Relaxed structures: PrZn3P3

In PrZn3P3, one Pr atom in 6 was replaced by Sr or Ce. All runs used one cell of 42 atoms, in which the atoms and the lattice relaxed.

Sr substituting for Pr in PrZn3P3 (P63/mmc), 1 in 6, spin-polarized, relaxed in PBEsol:
{"group": "P-31m", "cell": {"a": 6.892, "c": 19.601}, "sites": [["P", "6k", 0, 0.3326, 0.2523], ["P", "6k", 0, 0.3334, 0.5851], ["P", "6k", 0, 0.3399, 0.9107], ["Pr", "1b", 0, 0, 0.5], ["Pr", "2c", "1/3", "2/3", 0], ["Pr", "2d", "1/3", "2/3", 0.5], ["Sr", "1a", 0, 0, 0], ["Zn", "6k", 0, 0.3312, 0.1294], ["Zn", "6k", 0, 0.333, 0.3726], ["Zn", "6k", 0, 0.3342, 0.7605]]}

Sr substituting for Pr in PrZn3P3 (P63/mmc), 1 in 6, spin-polarized, relaxed in r2SCAN:
{"group": "P-31m", "cell": {"a": 6.944, "c": 20.06}, "sites": [["P", "6k", 0, 0.3326, 0.2519], ["P", "6k", 0, 0.3335, 0.5875], ["P", "6k", 0, 0.339, 0.9091], ["Pr", "1b", 0, 0, 0.5], ["Pr", "2c", "1/3", "2/3", 0], ["Pr", "2d", "1/3", "2/3", 0.5], ["Sr", "1a", 0, 0, 0], ["Zn", "6k", 0, 0.3321, 0.1305], ["Zn", "6k", 0, 0.3329, 0.3708], ["Zn", "6k", 0, 0.3342, 0.759]]}
